Computed properties of GaAl3N2Sb2 (Cmm2)

The starting structure is that of GaAl3N4 (P-43m), with half of the N replaced by Sb in one ordered arrangement.

The geometry is from r2SCAN (our DFT code, 500 eV cutoff) under symmetry constraints. Single-point runs followed with RPA@r2SCAN (VASP). Values from the hybrid HSE06 (our DFT code) and PBEsol (our DFT code) follow a separate relaxation.

Computing times, on virtual CPUs of a shared AMD EPYC server
Method | k-points | One run
r2SCAN (our DFT code) | 8×8×7 | 82 s on 1 CPU
PBEsol (our DFT code) | 8×8×7 | 61 s on 1 CPU
MN15-L (VASP) | 8×8×7 | not given
r2SCAN+D3(BJ)+SOC (our DFT code) | 8×8×7 | 2.2 min on 2 CPUs
HISS (our DFT code) | 7×7×6 | 1.7 min on 4 CPUs
HSE06 (our DFT code) | 7×7×6 | 96 s on 4 CPUs
RPA@r2SCAN (VASP) | n/a | not given
One run is the wall time to compute the 8-atom cell from scratch, at fixed geometry with those k-points, plus any analysis of its bands, orbitals and charges, which differs between methods. The RPA's time for a cell covers about twenty starts of its program, on the primitive cell and several k-meshes, which count as one run.

The RPA's numerical error is about 5 meV per atom in a crystal with a clear gap and 15 in one without, or at times three times that, so it doesn't resolve smaller differences. HSE06 tends to make a metal's bands too wide and its moments too large, so a GGA is often nearer to measurement. The density of states is a broadened average over interpolated bands, and can be 20% or more from the value at the Fermi level itself.

The crystal is orthorhombic (Cmm2). Its primitive cell in POSCAR format:
GaAl3N2Sb2
1.0
4.1468 -3.1314 0
4.1468 3.1314 0
0 0 5.8012
N Al Ga Sb
2 3 1 2
Direct
0.3018 0.3018 0.7462
0.6982 0.6982 0.7462
0.5 0 0.5944
0.5 0.5 0.8894
0 0.5 0.5944
0 0 0.8615
0.2336 0.7664 0.284
0.7664 0.2336 0.284

Property | Method and value
Formation energy (eV/atom) | r2SCAN gives −0.381, HSE06 gives −0.326, PBEsol gives −0.328, RPA@r2SCAN gives −0.378
Volume per atom (Å³) | r2SCAN gives 18.83, HSE06 gives 18.83, PBEsol gives 18.59
Density of states at E_F (states/eV per atom) | r2SCAN gives 0.20, HSE06 gives 0.17, PBEsol gives 0.23
Highest phonon at Γ (cm⁻¹) | r2SCAN gives 759, HSE06 gives 755, PBEsol gives 746

It has no band gap in r2SCAN. It has none in HISS or HSE06 either.

At 0 K, r2SCAN finds it unstable, with imaginary vibration at the zone centre (down to 94i cm⁻¹).